Relaxed structures: SnGeSi

The amount of B in SnGeSi was varied, by putting it in place of one Si atom (next to 1 Ge and 3 Si) in cells of 24 and 12 atoms. In each cell the atoms and the lattice relaxed.

B substituting for Si (next to 1 Ge and 3 Si) in SnGeSi (P3m1), 12.5% B, relaxed in r2SCAN:
{"group": "P3m1", "cell": {"a": 8.181, "c": 10.259}, "sites": [["B", "1a", 0, 0, 0.9145], ["Ge", "1a", 0, 0, 0.1204], ["Ge", "1b", "1/3", "2/3", 0.5058], ["Ge", "3d", 0.3299, 0.1649, 0.4953], ["Ge", "3d", 0.5004, 0.0008, 0.1465], ["Si", "1c", "2/3", "1/3", 0.8499], ["Si", "3d", 0.0017, 0.5009, 0.9134], ["Si", "3d", 0.1518, 0.3036, 0.8563], ["Sn", "1b", "1/3", "2/3", 0.2493], ["Sn", "1c", "2/3", "1/3", 0.5936], ["Sn", "3d", 0.1647, 0.3294, 0.6028], ["Sn", "3d", 0.3242, 0.1621, 0.2411]]}

B substituting for Si (next to 1 Ge and 3 Si) in SnGeSi (P3m1), 12.5% B, relaxed in PBEsol:
{"group": "P3m1", "cell": {"a": 8.145, "c": 10.247}, "sites": [["B", "1a", 0, 0, 0.9134], ["Ge", "1a", 0, 0, 0.1186], ["Ge", "1b", "1/3", "2/3", 0.5061], ["Ge", "3d", 0.3294, 0.1647, 0.495], ["Ge", "3d", 0.5005, 0.001, 0.1459], ["Si", "1c", "2/3", "1/3", 0.8503], ["Si", "3d", 0.0023, 0.5012, 0.9125], ["Si", "3d", 0.151, 0.302, 0.8572], ["Sn", "1b", "1/3", "2/3", 0.2498], ["Sn", "1c", "2/3", "1/3", 0.5943], ["Sn", "3d", 0.1646, 0.3293, 0.6042], ["Sn", "3d", 0.3233, 0.1616, 0.2411]]}

B substituting for Si (next to 1 Ge and 3 Si) in SnGeSi (P3m1), 25% B, relaxed in r2SCAN:
12
Lattice="4.0504 0 0 -2.0252 3.5077 0 0 0 20.4758" pbc="T T T"
Ge 0 2.338 1.532
Sn 0 0 2.594
Ge 0 0 5.205
Sn 2.025 1.169 6.318
Si 2.025 1.169 8.925
B 0 2.338 9.35
Ge 0 2.338 11.412
Sn 0 0 12.608
Ge 0 0 15.227
Sn 2.025 1.169 16.29
Si 2.025 1.169 18.901
Si 0 2.338 19.612

B substituting for Si (next to 1 Ge and 3 Si) in SnGeSi (P3m1), 25% B, relaxed in PBEsol:
12
Lattice="4.0226 0 0 -2.0113 3.4837 0 0 0 20.5022" pbc="T T T"
Ge 0 2.322 1.523
Sn 0 0 2.611
Ge 0 0 5.219
Sn 2.011 1.161 6.356
Si 2.011 1.161 8.961
B 0 2.322 9.34
Ge 0 2.322 11.402
Sn 0 0 12.618
Ge 0 0 15.231
Sn 2.011 1.161 16.321
Si 2.011 1.161 18.923
Si 0 2.322 19.633
